Computed properties of Ca2MgTeS2 (Immm)

Ca2MgTeS2 was derived from Ca2MgS3 (Immm) by replacing 33.3% of the S by Te in an ordered pattern.

How was it computed?
We optimised the atoms and lattice with plane-wave HSE06 in VASP, keeping the symmetry. For comparison we relaxed it with r2SCAN (VASP) and the machine-learned potential SevenNet-0.

Computing times, on virtual CPUs of a shared Intel Xeon server
Method | k-points | One run
HSE06 (VASP) | 3×3×3 | 5.1 min on 1 CPU
r2SCAN (VASP) | 6×6×6 | 2.6 min on 1 CPU
r2SCAN+D3(BJ) (VASP) | 6×6×6 | 4.4 min on 1 CPU
TASK (VASP) | 6×6×6 | 14 min on 1 CPU
DSH (VASP) | 4×4×4 | 3.7 min on 8 CPUs
SevenNet-0 | n/a | under 1 s on 1 CPU
One run is the wall time to compute the 6-atom cell from scratch, at fixed geometry with those k-points, plus any analysis of its bands, orbitals and charges, which differs between methods. One run of DSH (VASP) leaves out the run for its permittivity. Semilocal runs correct the energies, forces and stresses of HSE06 (VASP) for a coarse k-mesh, and a single run's time leaves them out.

A machine-learned potential finds that this structure, once disturbed, distorts and gains at least 22 meV per atom. Spin-orbit coupling is left out of the properties listed below, though the crystal holds Te. The formation energy's elemental references include the S8 molecule. Optical values are for the mean permittivity over polarisations, from direct transitions, broadened by 0.1 eV or more, and lack excitons, local fields and phonons. They have a k-mesh of their own (10×10×10), which can leave them a few per cent off. For HSE06 they come from its own bands, often on a coarser mesh. The onset of absorption is not the band gap. In tests on known crystals, it was typically 23% too low in PBEsol and 8% too low in r2SCAN, but 9% too high with the hybrid HSE06. In tests on transparent crystals, the index at 589 nm was typically 11% too high in PBEsol and 6% too high in r2SCAN, and 3 or 4% off with the hybrid HSE06. The HSE06 k-mesh is coarse, which can put its gap about 0.1 eV off.

What does the calculation predict?
Band gap (eV): HSE06 gives 2.58, r2SCAN gives 2.10
Formation energy (eV/atom): HSE06 gives −1.784, r2SCAN gives −1.899, SevenNet-0 gives −1.642
Volume per atom (Å³): HSE06 gives 24.07, r2SCAN gives 24.17, SevenNet-0 gives 24.35
Onset of strong absorption (10 per μm), in eV: HSE06 gives 4.05, r2SCAN gives 3.54
Reflectance at 589 nm (%): HSE06 gives 17.2, r2SCAN gives 19.0
Refractive index at 589 nm: HSE06 gives 2.41, r2SCAN gives 2.54

In HSE06 the gap is indirect; the valence edge is mainly Te p.

What is known of its stability?
At 0 K, PBEsol in the program VASP finds no imaginary vibration at the zone centre, though SevenNet-0 finds it unstable, with imaginary vibration at the zone centre (down to 59i cm⁻¹).

Where are the atoms?
The crystal is orthorhombic (Immm). Its primitive cell in fractional coordinates:
a, b, c = 4.094, 5.749, 7.079 Å; α, β, γ = 113.96°, 106.81°, 90°
Mg 0 0 0
Te 0 0.5 0
S 0.3451 0.8451 0.6902
S 0.6549 0.1549 0.3098
Ca 0.6861 0.6861 0.3722
Ca 0.3139 0.3139 0.6278